Trigonal CaPdO3 from first principles

The starting structure is a calculated one from the Open Quantum Materials Database.

Method
VASP relaxed the cell in r2SCAN, with PBE PAW potentials (O, Ca_sv, Pd), a 520 eV cutoff, Gaussian smearing of 0.02 eV. A copy was also relaxed with the hybrid HSE06 (VASP).

Computing times, on virtual CPUs of a shared Intel Xeon server
Method | k-points | One run
r2SCAN (VASP) | 6×6×6 | not given
TPSS (VASP) | 6×6×6 | not given
mTASK (VASP) | 6×6×6 | not given
DD-r2SCANH (VASP) | 4×4×4 | not given
HSE06 (VASP) | 3×3×3 | not given
PBEsol+DMFT (w2dynamics) | 8×8×8 | 6.1 min on 8 CPUs
One run is the wall time to compute the 10-atom cell from scratch, at fixed geometry with those k-points, plus any analysis of its bands, orbitals and charges, which differs between methods. One run of DD-r2SCANH (VASP) leaves out the run for its permittivity. Semilocal runs correct the energies, forces and stresses of HSE06 (VASP) for a coarse k-mesh, and a single run's time leaves them out. DMFT's k-points and times are for primitive cells, which can have fewer atoms, and one run covers its bands and all the iterations of its loop.

For the thermal conductivity, force constants were fitted to randomly displaced supercells, with k-meshes of their own, for the phonons' Boltzmann equation with three-phonon, four-phonon and isotope scattering. The crystal is perfect, ordered and at its 0 K volume, and conduction and scattering by electrons are left out. With r2SCAN or PBEsol, half of about 90 measured crystals came within a fifth and nine in ten within a factor of 2, not counting the softest and most anharmonic, for which no value is given. Where no program gave Born charges under r2SCAN, PBEsol's were used, which in eleven tests changed a value by up to 4%. A learned potential lacks long-range dipole forces, and is typically 10 to 25% from DFT. The HSE06 k-mesh is coarse, which can put its gap about 0.05 eV off.

Properties
Band gap (eV): r2SCAN gives 1.61, HSE06 gives 3.08
Formation energy (eV/atom): r2SCAN gives −1.661, HSE06 gives −1.467
Volume per atom (Å³): r2SCAN gives 12.61, HSE06 gives 12.47
Mean lattice thermal conductivity at 300 K (W/(m K)): r2SCAN gives 10.1

In r2SCAN the gap is nearly direct; the valence edge is mainly O p and Pd d; the conduction edge is mainly Pd d and O p. Dynamical mean-field theory (PBEsol+DMFT in w2dynamics; U = 5.2 eV and J = 0.7 eV on Pd d; a static U of 8 eV on O p) describes the paramagnet at 600 K. Such results depend on U and J, and a gap is typically 0.6 eV off. The paramagnet is an insulator, whose states are 47% Pd d just below the gap and 57% just above. It has a gap of about 2.1 eV and no large unscreened d moment.

Stability
At 0 K, r2SCAN finds no imaginary vibration at the zone centre.

Structure
The crystal is trigonal (R-3). Its primitive cell in POSCAR format:
CaPdO3
1.0
2.6941 1.5554 5.0167
-2.6941 1.5554 5.0167
0 -3.1108 5.0167
O Ca Pd
6 2 2
Direct
0.4556 0.7073 0.0569
0.5444 0.2927 0.9431
0.7073 0.0569 0.4556
0.2927 0.9431 0.5444
0.0569 0.4556 0.7073
0.9431 0.5444 0.2927
0.863 0.863 0.863
0.137 0.137 0.137
0.6616 0.6616 0.6616
0.3384 0.3384 0.3384